Hexagonal Nb2Sn from first principles

This crystal was derived from Ti2Sn (P63/mmc) by replacing Ti by Nb.

How was it computed?
Structure relaxed by PBEsol in our DFT code. Also run on that structure: the hybrid HSE06 (our DFT code). Relaxed separately: the machine-learned potential MACE-MPA-0.

Computing times, on virtual CPUs of a shared AMD EPYC server
Method | k-points | One run
PBEsol (our DFT code) | 9×9×7 | 32 s on 1 CPU
r2SCAN (GPAW) | 9×9×7 | not given
HSE06 (our DFT code) | 9×9×7 | 55 s on 8 CPUs
RPA@r2SCAN (VASP) | n/a | not given
MACE-MPA-0 | n/a | under 1 s on 1 CPU
One run is the wall time to compute the 6-atom cell from scratch, at fixed geometry with those k-points, plus any analysis of its bands, orbitals and charges, which differs between methods. The RPA's time for a cell covers about twenty starts of its program, on the primitive cell and several k-meshes, which count as one run.

A machine-learned potential finds that this structure, once disturbed, distorts and gains at least 52 meV per atom. HSE06 tends to make a metal's bands too wide and its moments too large, so a GGA is often nearer to measurement. The density of states is a broadened average over interpolated bands, and can be 20% or more from the value at the Fermi level itself.

What does the calculation predict?
Property | PBEsol | HSE06 | MACE-MPA-0
Formation energy (eV/atom) | −0.067 | n/a | −0.047
Volume per atom (Å³) | 18.61 | n/a | 18.89
Bulk modulus (GPa) | n/a | n/a | 168
Density of states at E_F (states/eV per atom) | 0.97 | 0.72 | n/a
Highest phonon at Γ (cm⁻¹) | 243 | n/a | 227

It has no band gap in PBEsol, and the states at the Fermi level are mainly Nb d. It has none in HSE06 either.

What is known of its stability?
At 0 K, PBEsol finds it unstable, with imaginary vibration at the zone centre (down to 88i cm⁻¹). The RPA's numerical error is about 5 meV per atom in a crystal with a clear gap and 15 in one without, or at times three times that, so it doesn't resolve smaller differences. In RPA@r2SCAN (VASP), at the PBEsol geometry and so with some strain energy, this crystal's formation energy from the elements is −0.114 eV/atom.

Where are the atoms?
data_Nb2Sn
_symmetry_space_group_name_H-M 'P63/mmc'
_symmetry_Int_Tables_number 194
_cell_length_a 4.791
_cell_length_b 4.791
_cell_length_c 5.617
_cell_angle_alpha 90
_cell_angle_beta 90
_cell_angle_gamma 120
loop_
_atom_site_label
_atom_site_fract_x
_atom_site_fract_y
_atom_site_fract_z
Nb1 0 0 0
Nb2 0.3333 0.6667 0.25
Sn1 0.6667 0.3333 0.25